Relaxed structures: ScSbTe3

In a sheet of ScSbTe3, one Sc atom in 4 was replaced by Zn or Pb. All runs used one cell of 20 atoms, in which the atoms and the in-plane lattice relaxed.

A sheet of ScSbTe3, relaxed in PBEsol (VASP):
20
Lattice="0 -8.277 0 7.2532 4.1385 0 0 0 20.1831" pbc="T T F"
Te 4.647 -4.139 6.495
Te 4.647 0 6.495
Te 1.322 -6.208 6.628
Te 1.322 -2.069 6.628
Sb 6.05 -2.069 8.012
Sb 6.05 2.069 8.012
Sc 2.371 -4.139 8.319
Sc 2.371 0 8.319
Te 0 -4.139 10.092
Te 3.627 -2.069 10.092
Te 0 0 10.092
Te 3.627 2.069 10.092
Sc 4.882 -4.139 11.864
Sc 4.882 0 11.864
Sb 1.203 -6.208 12.171
Sb 1.203 -2.069 12.171
Te 5.932 -2.069 13.555
Te 5.932 2.069 13.555
Te 2.606 -4.139 13.688
Te 2.606 0 13.688

Zn substituting for Sc in a sheet of ScSbTe3, 1 in 4, relaxed in PBEsol (VASP):
20
Lattice="0 -8.1919 0 7.2476 4.0959 0 0 0 20.1831" pbc="T T F"
Te 4.888 0 6.404
Te 1.227 -5.967 6.601
Te 4.612 -4.096 6.573
Te 1.227 -2.225 6.601
Zn 2.386 0 7.128
Sb 6.031 -2.078 8.143
Sb 6.031 2.078 8.143
Sc 2.421 -4.096 8.477
Te 7.24 -4.096 10.188
Te 3.6 -2.032 10.172
Te 7.246 0 10.175
Te 3.6 2.032 10.172
Sc 4.876 -4.096 11.846
Sc 4.853 0 11.907
Sb 1.195 -6.156 12.247
Sb 1.195 -2.036 12.247
Te 5.916 -2.053 13.641
Te 5.916 2.053 13.641
Te 2.642 -4.096 13.752
Te 2.624 0 13.774

Pb substituting for Sc in a sheet of ScSbTe3, 1 in 4, spin-polarized, relaxed in PBEsol (VASP):
20
Lattice="0 -8.3716 0 7.3085 4.1858 0 0 0 20.1831" pbc="T T F"
Te 4.949 0 6.359
Te 1.251 -5.983 6.541
Te 1.251 -2.389 6.541
Te 4.722 -4.186 6.57
Pb 2.372 0 7.991
Sb 6.112 -2.069 8.067
Sb 6.112 2.069 8.067
Sc 2.48 -4.186 8.449
Te 0.003 -4.186 10.129
Te 7.201 -4.186 10.167
Te 3.689 -2.113 10.155
Te 3.689 2.113 10.155
Sc 4.894 -4.186 11.904
Sc 4.915 0 11.906
Sb 1.173 -6.305 12.171
Sb 1.173 -2.067 12.171
Te 5.964 -2.088 13.577
Te 5.964 2.088 13.577
Te 2.574 -4.186 13.652
Te 2.598 0 13.683
